Relaxed structures: HfTiO4

A uniaxial stress strained HfTiO4 along [010]. Positive strain is tensile. Indices refer to the conventional cell of the ordered crystal (P21/m). The atoms and the rest of the lattice relaxed, so that the only stress is the imposed one.

HfTiO4 (P21/m), +1.2% uniaxial strain along [010], relaxed in PBEsol (VASP):
{"group": "P2_1/m", "cell": {"a": 5.604, "b": 3.379, "c": 7.159, "beta": 110.33}, "sites": [["Hf", "2e", 0.0362, 0.75, 0.8004], ["O", "2e", 0.1039, 0.25, 0.6699], ["O", "2e", 0.1714, 0.75, 0.1076], ["O", "2e", 0.3341, 0.25, 0.4099], ["O", "2e", 0.4202, 0.75, 0.8152], ["Ti", "2e", 0.4649, 0.25, 0.6918]]}

HfTiO4 (P21/m), +2.4% uniaxial strain along [010], relaxed in PBEsol (VASP):
{"group": "P2_1/m", "cell": {"a": 5.605, "b": 3.419, "c": 7.14, "beta": 110.7}, "sites": [["Hf", "2e", 0.0367, 0.75, 0.7999], ["O", "2e", 0.1043, 0.25, 0.6727], ["O", "2e", 0.1719, 0.75, 0.1078], ["O", "2e", 0.3334, 0.25, 0.411], ["O", "2e", 0.4194, 0.75, 0.8129], ["Ti", "2e", 0.4643, 0.25, 0.6927]]}

HfTiO4 (P21/m), +3.6% uniaxial strain along [010], relaxed in PBEsol (VASP):
{"group": "P2_1/m", "cell": {"a": 5.608, "b": 3.459, "c": 7.122, "beta": 111.09}, "sites": [["Hf", "2e", 0.0373, 0.75, 0.7994], ["O", "2e", 0.1047, 0.25, 0.6757], ["O", "2e", 0.1726, 0.75, 0.1078], ["O", "2e", 0.3326, 0.25, 0.4122], ["O", "2e", 0.4185, 0.75, 0.8106], ["Ti", "2e", 0.4635, 0.25, 0.6936]]}

HfTiO4 (P21/m), +3.6% uniaxial strain along [010], other dimensions held, relaxed in PBEsol (VASP):
{"group": "P2_1/m", "cell": {"a": 5.605, "b": 3.459, "c": 7.18, "beta": 109.97}, "sites": [["Hf", "2e", 0.0355, 0.75, 0.8008], ["O", "2e", 0.1053, 0.25, 0.6776], ["O", "2e", 0.1744, 0.75, 0.1067], ["O", "2e", 0.3311, 0.25, 0.4125], ["O", "2e", 0.4151, 0.75, 0.8074], ["Ti", "2e", 0.4619, 0.25, 0.6913]]}
